Relaxed structures: CoAl

Biaxial strain was applied to CoAl in the (111) plane. Positive strain is tensile. The atoms and the rest of the lattice relaxed, so that the only stress is the imposed one.

CoAl (Pm-3m), relaxed in MS-PBEl (VASP):
{"group": "Pm-3m", "cell": {"a": 2.833}, "sites": [["Al", "1b", 0.5, 0.5, 0.5], ["Co", "1a", 0, 0, 0]]}

CoAl (Pm-3m), +1% biaxial strain in the (111) plane, relaxed in r2SCAN (our DFT code):
{"group": "R-3m", "cell": {"a": 4.033, "c": 4.87}, "sites": [["Al", "3b", 0, 0, 0.5], ["Co", "3a", 0, 0, 0]]}

CoAl (Pm-3m), +1% biaxial strain in the (111) plane, relaxed in PBEsol (our DFT code):
{"group": "R-3m", "cell": {"a": 4.032, "c": 4.868}, "sites": [["Al", "3b", 0, 0, 0.5], ["Co", "3a", 0, 0, 0]]}

CoAl (Pm-3m), +1% biaxial strain in the (111) plane, relaxed in AM05 (VASP):
{"group": "R-3m", "cell": {"a": 4.031, "c": 4.867}, "sites": [["Al", "3b", 0, 0, 0.5], ["Co", "3a", 0, 0, 0]]}

CoAl (Pm-3m), +1% biaxial strain in the (111) plane, relaxed in MS-PBEl (VASP):
{"group": "R-3m", "cell": {"a": 4.046, "c": 4.886}, "sites": [["Al", "3b", 0, 0, 0.5], ["Co", "3a", 0, 0, 0]]}

CoAl (Pm-3m), +1% biaxial strain in the (111) plane, relaxed in MS2 (GPAW):
{"group": "R-3m", "cell": {"a": 4.04, "c": 4.879}, "sites": [["Al", "3b", 0, 0, 0.5], ["Co", "3a", 0, 0, 0]]}

CoAl (Pm-3m), +1% biaxial strain in the (111) plane, relaxed in HSE06 (our DFT code):
{"group": "R-3m", "cell": {"a": 4.013, "c": 4.847}, "sites": [["Al", "3b", 0, 0, 0.5], ["Co", "3a", 0, 0, 0]]}

CoAl (Pm-3m), +1% biaxial strain in the (111) plane, relaxed in HSE03 (our DFT code):
{"group": "R-3m", "cell": {"a": 4.016, "c": 4.851}, "sites": [["Al", "3b", 0, 0, 0.5], ["Co", "3a", 0, 0, 0]]}

CoAl (Pm-3m), +1% biaxial strain in the (111) plane, relaxed in LDA (CP2K):
{"group": "R-3m", "cell": {"a": 3.983, "c": 4.808}, "sites": [["Al", "3b", 0, 0, 0.5], ["Co", "3a", 0, 0, 0]]}

CoAl (Pm-3m), +2% biaxial strain in the (111) plane, relaxed in r2SCAN (our DFT code):
{"group": "R-3m", "cell": {"a": 4.073, "c": 4.851}, "sites": [["Al", "3b", 0, 0, 0.5], ["Co", "3a", 0, 0, 0]]}

CoAl (Pm-3m), +2% biaxial strain in the (111) plane, relaxed in PBEsol (our DFT code):
{"group": "R-3m", "cell": {"a": 4.072, "c": 4.849}, "sites": [["Al", "3b", 0, 0, 0.5], ["Co", "3a", 0, 0, 0]]}

CoAl (Pm-3m), +2% biaxial strain in the (111) plane, relaxed in AM05 (VASP):
{"group": "R-3m", "cell": {"a": 4.071, "c": 4.849}, "sites": [["Al", "3b", 0, 0, 0.5], ["Co", "3a", 0, 0, 0]]}

CoAl (Pm-3m), +2% biaxial strain in the (111) plane, relaxed in MS-PBEl (VASP):
{"group": "R-3m", "cell": {"a": 4.086, "c": 4.868}, "sites": [["Al", "3b", 0, 0, 0.5], ["Co", "3a", 0, 0, 0]]}

CoAl (Pm-3m), +2% biaxial strain in the (111) plane, relaxed in MS2 (GPAW):
{"group": "R-3m", "cell": {"a": 4.08, "c": 4.861}, "sites": [["Al", "3b", 0, 0, 0.5], ["Co", "3a", 0, 0, 0]]}

CoAl (Pm-3m), +2% biaxial strain in the (111) plane, relaxed in HSE06 (our DFT code):
{"group": "R-3m", "cell": {"a": 4.053, "c": 4.829}, "sites": [["Al", "3b", 0, 0, 0.5], ["Co", "3a", 0, 0, 0]]}

CoAl (Pm-3m), +2% biaxial strain in the (111) plane, relaxed in HSE03 (our DFT code):
{"group": "R-3m", "cell": {"a": 4.056, "c": 4.833}, "sites": [["Al", "3b", 0, 0, 0.5], ["Co", "3a", 0, 0, 0]]}

CoAl (Pm-3m), +2% biaxial strain in the (111) plane, relaxed in LDA (CP2K):
{"group": "R-3m", "cell": {"a": 4.022, "c": 4.789}, "sites": [["Al", "3b", 0, 0, 0.5], ["Co", "3a", 0, 0, 0]]}

CoAl (Pm-3m), +3% biaxial strain in the (111) plane, relaxed in r2SCAN (our DFT code):
{"group": "R-3m", "cell": {"a": 4.112, "c": 4.835}, "sites": [["Al", "3b", 0, 0, 0.5], ["Co", "3a", 0, 0, 0]]}

CoAl (Pm-3m), +3% biaxial strain in the (111) plane, relaxed in PBEsol (our DFT code):
{"group": "R-3m", "cell": {"a": 4.112, "c": 4.831}, "sites": [["Al", "3b", 0, 0, 0.5], ["Co", "3a", 0, 0, 0]]}

CoAl (Pm-3m), +3% biaxial strain in the (111) plane, relaxed in AM05 (VASP):
{"group": "R-3m", "cell": {"a": 4.11, "c": 4.832}, "sites": [["Al", "3b", 0, 0, 0.5], ["Co", "3a", 0, 0, 0]]}

CoAl (Pm-3m), +3% biaxial strain in the (111) plane, relaxed in MS-PBEl (VASP):
{"group": "R-3m", "cell": {"a": 4.126, "c": 4.852}, "sites": [["Al", "3b", 0, 0, 0.5], ["Co", "3a", 0, 0, 0]]}

CoAl (Pm-3m), +3% biaxial strain in the (111) plane, relaxed in MS2 (GPAW):
{"group": "R-3m", "cell": {"a": 4.12, "c": 4.844}, "sites": [["Al", "3b", 0, 0, 0.5], ["Co", "3a", 0, 0, 0]]}

CoAl (Pm-3m), +3% biaxial strain in the (111) plane, relaxed in HSE06 (our DFT code):
{"group": "R-3m", "cell": {"a": 4.092, "c": 4.813}, "sites": [["Al", "3b", 0, 0, 0.5], ["Co", "3a", 0, 0, 0]]}

CoAl (Pm-3m), +3% biaxial strain in the (111) plane, relaxed in HSE03 (our DFT code):
{"group": "R-3m", "cell": {"a": 4.096, "c": 4.817}, "sites": [["Al", "3b", 0, 0, 0.5], ["Co", "3a", 0, 0, 0]]}

CoAl (Pm-3m), +3% biaxial strain in the (111) plane, relaxed in LDA (CP2K):
{"group": "R-3m", "cell": {"a": 4.062, "c": 4.772}, "sites": [["Al", "3b", 0, 0, 0.5], ["Co", "3a", 0, 0, 0]]}

CoAl (Pm-3m), +3% biaxial strain in the (111) plane, other dimensions held, relaxed in r2SCAN (our DFT code):
{"group": "R-3m", "cell": {"a": 4.112, "c": 4.89}, "sites": [["Al", "3b", 0, 0, 0.5], ["Co", "3a", 0, 0, 0]]}

CoAl (Pm-3m), +3% biaxial strain in the (111) plane, other dimensions held, relaxed in PBEsol (our DFT code):
{"group": "R-3m", "cell": {"a": 4.112, "c": 4.889}, "sites": [["Al", "3b", 0, 0, 0.5], ["Co", "3a", 0, 0, 0]]}

CoAl (Pm-3m), +3% biaxial strain in the (111) plane, other dimensions held, relaxed in AM05 (VASP):
{"group": "R-3m", "cell": {"a": 4.11, "c": 4.888}, "sites": [["Al", "3b", 0, 0, 0.5], ["Co", "3a", 0, 0, 0]]}

CoAl (Pm-3m), +3% biaxial strain in the (111) plane, other dimensions held, relaxed in MS-PBEl (VASP):
{"group": "R-3m", "cell": {"a": 4.126, "c": 4.906}, "sites": [["Al", "3b", 0, 0, 0.5], ["Co", "3a", 0, 0, 0]]}

CoAl (Pm-3m), +3% biaxial strain in the (111) plane, other dimensions held, relaxed in MS2 (GPAW):
{"group": "R-3m", "cell": {"a": 4.12, "c": 4.899}, "sites": [["Al", "3b", 0, 0, 0.5], ["Co", "3a", 0, 0, 0]]}

CoAl (Pm-3m), +3% biaxial strain in the (111) plane, other dimensions held, relaxed in HSE06 (our DFT code):
{"group": "R-3m", "cell": {"a": 4.092, "c": 4.866}, "sites": [["Al", "3b", 0, 0, 0.5], ["Co", "3a", 0, 0, 0]]}

CoAl (Pm-3m), +3% biaxial strain in the (111) plane, other dimensions held, relaxed in HSE03 (our DFT code):
{"group": "R-3m", "cell": {"a": 4.096, "c": 4.87}, "sites": [["Al", "3b", 0, 0, 0.5], ["Co", "3a", 0, 0, 0]]}

CoAl (Pm-3m), +3% biaxial strain in the (111) plane, other dimensions held, relaxed in LDA (CP2K):
{"group": "R-3m", "cell": {"a": 4.062, "c": 4.83}, "sites": [["Al", "3b", 0, 0, 0.5], ["Co", "3a", 0, 0, 0]]}
